Computed properties of Y2Ru3Pt (R-3m)

Y2Ru3Pt was derived from La2Ru3Co (R-3m) by replacing Co by Pt, then replacing La by Y.

The geometry is from PBEsol (420 eV cutoff) under symmetry constraints. Values from the hybrid HSE06, the machine-learned potential SevenNet-0 and r2SCAN follow a separate relaxation.

Computing times, on virtual CPUs of a shared Intel Xeon server
Method | k-points | One run
PBEsol | 9×9×9 | 77 s on 1 CPU
r2SCAN | 9×9×9 | 72 s on 1 CPU
HSE06 | 7×7×7 | 1.9 min on 4 CPUs
SevenNet-0 | n/a | under 1 s on 1 CPU
PBEsol+DMFT (w2dynamics) | 10×10×10 | not given
One run is the wall time to compute the 6-atom cell from scratch, at fixed geometry with those k-points, plus any analysis of its bands, orbitals and charges, which differs between methods. DMFT's k-points and times are for primitive cells, which can have fewer atoms, and one run covers its bands and all the iterations of its loop.

HSE06 tends to make a metal's bands too wide and its moments too large, so a GGA is often nearer to measurement. The density of states is a broadened average over interpolated bands, and can be 20% or more from the value at the Fermi level itself.

data_Y2Ru3Pt
_symmetry_space_group_name_H-M 'R-3m'
_symmetry_Int_Tables_number 166
_cell_length_a 5.197
_cell_length_b 5.197
_cell_length_c 13.43
_cell_angle_alpha 90
_cell_angle_beta 90
_cell_angle_gamma 120
loop_
_atom_site_label
_atom_site_fract_x
_atom_site_fract_y
_atom_site_fract_z
Pt1 0 0 0
Ru1 0 0.5 0.5
Y1 0 0 0.3787

At 0 K, PBEsol finds no imaginary vibration at the zone centre.

Property | Method and value
Formation energy (eV/atom) | PBEsol gives −0.510, HSE06 gives −0.614, SevenNet-0 gives −0.535, r2SCAN gives −0.579
Volume per atom (Å³) | PBEsol gives 17.45, HSE06 gives 17.69, SevenNet-0 gives 18.25, r2SCAN gives 17.85
Bulk modulus (GPa) | PBEsol gives 186, SevenNet-0 gives 182, r2SCAN gives 179
Density of states at E_F (states/eV per atom) | PBEsol gives 0.74, HSE06 gives 0.39, r2SCAN gives 0.63
Shear modulus (GPa) | PBEsol gives 67, SevenNet-0 gives 25, r2SCAN gives 62
Debye temperature from elasticity (K) | PBEsol gives 322, SevenNet-0 gives 202, r2SCAN gives 312
Highest phonon at Γ (cm⁻¹) | PBEsol gives 258, HSE06 gives 249, SevenNet-0 gives 265, r2SCAN gives 248

It has no band gap in PBEsol, and the states at the Fermi level are mainly Ru d. It has none in HSE06 either. Dynamical mean-field theory (PBEsol+DMFT in w2dynamics; U = 4.7 eV and J = 0.62 eV on Ru d) describes the paramagnet at 600 K. Such results depend on U and J. The paramagnet is a Fermi liquid. It has a mass enhancement of 1.2 and no large unscreened d moment.